Crystal record: TaNb2P3 (Cc)

The starting structure is that of NbP (I4_1md), with 1/3 of the Nb replaced by Ta in one ordered arrangement.

How was it computed?
We optimised the atoms and lattice with plane-wave PBEsol in VASP, keeping the symmetry. For comparison we relaxed it with the machine-learned potential PET-OMAD-S.

Computing times, on virtual CPUs of a shared server
Method | k-points | One run
PBEsol (VASP) | 6×6×6 | 4.9 min on 2 CPUs
PET-OMAD-S | n/a | under 1 s on 1 CPU
One run is the wall time to compute the 12-atom cell from scratch, at fixed geometry with those k-points, plus any analysis of its bands, orbitals and charges, which differs between methods.

The formation energy's elemental references include orthorhombic P.

Where are the atoms?
data_TaNb2P3
_symmetry_space_group_name_H-M 'Cc'
_symmetry_Int_Tables_number 9
_cell_length_a 4.69
_cell_length_b 14.07
_cell_length_c 6.108
_cell_angle_alpha 90
_cell_angle_beta 112.58
_cell_angle_gamma 90
loop_
_atom_site_label
_atom_site_fract_x
_atom_site_fract_y
_atom_site_fract_z
P1 0.125 0.0417 0.6657
P2 0.1232 0.6251 0.1652
P3 0.1244 0.2916 0.1642
Nb1 0.04 0.1249 0.0001
Nb2 0.0425 0.2083 0.4997
Ta1 0.0428 0.4584 0.0009

Ta has 6 P at 2.51 to 2.52 Å; Nb has 6 P at 2.51 to 2.53 Å.

What is known of its stability?
At 0 K, PBEsol finds no imaginary vibration at the zone centre.

What does the calculation predict?
Property | PBEsol | PET-OMAD-S
Formation energy (eV/atom) | −1.079 | −1.079
Volume per atom (Å³) | 15.51 | 15.53
Bulk modulus (GPa) | 209 | 185
Shear modulus (GPa) | 103 | 98
Highest TO phonon at Γ (cm⁻¹) | 417 | 395

It has no band gap in PBEsol.